Relaxed structures: Ar

Hydrostatic pressure was applied to Ar. The atoms and the lattice relaxed at each pressure.

Ar (Fm-3m), relaxed in r2SCAN+rVV10 (VASP):
{"group": "Fm-3m", "cell": {"a": 5.129}, "sites": [["Ar", "4a", 0, 0, 0]]}

Ar (Fm-3m), at 2 GPa, relaxed in r2SCAN+rVV10 (VASP):
{"group": "Fm-3m", "cell": {"a": 4.808}, "sites": [["Ar", "4a", 0, 0, 0]]}

Ar (Fm-3m), at 4 GPa, relaxed in r2SCAN+rVV10 (VASP):
{"group": "Fm-3m", "cell": {"a": 4.661}, "sites": [["Ar", "4a", 0, 0, 0]]}

Ar (Fm-3m), at 6 GPa, relaxed in LDA (GPAW):
{"group": "Fm-3m", "cell": {"a": 4.46}, "sites": [["Ar", "4a", 0, 0, 0]]}

Ar (Fm-3m), at 6 GPa, relaxed in r2SCAN+rVV10 (VASP):
{"group": "Fm-3m", "cell": {"a": 4.563}, "sites": [["Ar", "4a", 0, 0, 0]]}
